Computed properties of Cr3Nb3Si2 (R32)

This crystal was built from Ta3Nb3Ge2 (R32; itself made from Nb3Ge by substitution) by replacing Ge by Si, then replacing Ta by Cr.

Structure relaxed by PBEsol in the program GPAW. Relaxed separately: the machine-learned potential MACE-MPA-0.

Computing times, on virtual CPUs of a shared server
Method | k-points | One run
PBEsol (GPAW) | 8×8×8 | 2 min on 4 CPUs
r2SCAN (VASP) | 8×8×8 | not given
MACE-MPA-0 | n/a | under 1 s on 1 CPU
One run is the wall time to compute the 8-atom cell from scratch, at fixed geometry with those k-points, plus any analysis of its bands, orbitals and charges, which differs between methods.

The density of states is a broadened average over interpolated bands, and can be 20% or more from the value at the Fermi level itself. The properties listed below are for a state with no moment on Cr.

Formation energy (eV/atom): PBEsol gives −0.346, MACE-MPA-0 gives −0.288
Volume per atom (Å³): PBEsol gives 13.72, MACE-MPA-0 gives 14.16
Bulk modulus (GPa): MACE-MPA-0 gives 209
Density of states at E_F (states/eV per atom): PBEsol gives 0.52

It has no band gap in PBEsol, and the states at the Fermi level are mainly Cr d and Nb d.

At 0 K, MACE-MPA-0 finds no imaginary vibration in a supercell of 64 atoms.

The crystal is trigonal (R32). Its primitive cell in fractional coordinates:
a, b, c = 4.788, 4.788, 4.788 Å; α, β, γ = 89.99°, 89.99°, 89.99°
Si 0.7425 0.7425 0.7425
Si 0.2575 0.2575 0.2575
Nb 0.7491 0 0.2509
Nb 0.2509 0.7491 0
Nb 0 0.2509 0.7491
Cr 0.7492 0.5 0.2508
Cr 0.2508 0.7492 0.5
Cr 0.5 0.2508 0.7492